Relaxed structures: Bi2Sb2Se3Te3

A uniaxial stress strained Bi2Sb2Se3Te3 along [11-20]. Positive strain is tensile. The atoms and the rest of the lattice relaxed, so that the only stress is the imposed one.

Bi2Sb2Se3Te3 (R3m), -1% uniaxial strain along [11-20], relaxed in PBE+D3(BJ) (VASP):
{"group": "Cm", "cell": {"a": 7.303, "b": 4.164, "c": 19.644, "beta": 96.75}, "sites": [["Bi", "2a", 0.196, 0.5, 0.0888], ["Bi", "2a", 0.2002, 0, 0.6002], ["Sb", "2a", 0.3005, 0, 0.9015], ["Sb", "2a", 0.3045, 0.5, 0.4125], ["Se", "2a", 0.0014, 0.5, 0.5044], ["Se", "2a", 0.3934, 0.5, 0.6804], ["Se", "2a", 0.4976, 0.5, 0.9935], ["Te", "2a", 0.1043, 0.5, 0.8126], ["Te", "2a", 0.108, 0, 0.323], ["Te", "2a", 0.3941, 0, 0.1831]]}

Bi2Sb2Se3Te3 (R3m), +1% uniaxial strain along [11-20], relaxed in PBE+D3(BJ) (VASP):
{"group": "Cm", "cell": {"a": 7.269, "b": 4.248, "c": 19.51, "beta": 97.49}, "sites": [["Bi", "2a", 0.1966, 0.5, 0.0888], ["Bi", "2a", 0.2, 0, 0.6003], ["Sb", "2a", 0.3004, 0, 0.9013], ["Sb", "2a", 0.3037, 0.5, 0.4125], ["Se", "2a", 0.0016, 0.5, 0.5046], ["Se", "2a", 0.3935, 0.5, 0.6804], ["Se", "2a", 0.4981, 0.5, 0.9935], ["Te", "2a", 0.104, 0.5, 0.8124], ["Te", "2a", 0.1073, 0, 0.323], ["Te", "2a", 0.3947, 0, 0.1832]]}

Bi2Sb2Se3Te3 (R3m), +2% uniaxial strain along [11-20], relaxed in PBE+D3(BJ) (VASP):
{"group": "Cm", "cell": {"a": 7.248, "b": 4.29, "c": 19.449, "beta": 97.89}, "sites": [["Bi", "2a", 0.197, 0.5, 0.0888], ["Bi", "2a", 0.2, 0, 0.6004], ["Sb", "2a", 0.3001, 0, 0.9012], ["Sb", "2a", 0.3032, 0.5, 0.4125], ["Se", "2a", 0.0017, 0.5, 0.5047], ["Se", "2a", 0.3938, 0.5, 0.6805], ["Se", "2a", 0.4983, 0.5, 0.9935], ["Te", "2a", 0.1037, 0.5, 0.8123], ["Te", "2a", 0.1069, 0, 0.323], ["Te", "2a", 0.3952, 0, 0.1832]]}

Bi2Sb2Se3Te3 (R3m), +2% uniaxial strain along [11-20], other dimensions held, relaxed in PBE+D3(BJ) (VASP):
{"group": "Cm", "cell": {"a": 7.285, "b": 4.29, "c": 19.58, "beta": 97.12}, "sites": [["Bi", "2a", 0.3018, 0.5, 0.4001], ["Bi", "2a", 0.3046, 0, 0.9116], ["Sb", "2a", 0.195, 0, 0.587], ["Sb", "2a", 0.1977, 0.5, 0.0982], ["Se", "2a", 0.0017, 0, 0.0064], ["Se", "2a", 0.1101, 0, 0.3209], ["Se", "2a", 0.4986, 0, 0.4955], ["Te", "2a", 0.1088, 0.5, 0.8181], ["Te", "2a", 0.3894, 0.5, 0.6758], ["Te", "2a", 0.3922, 0, 0.1864]]}
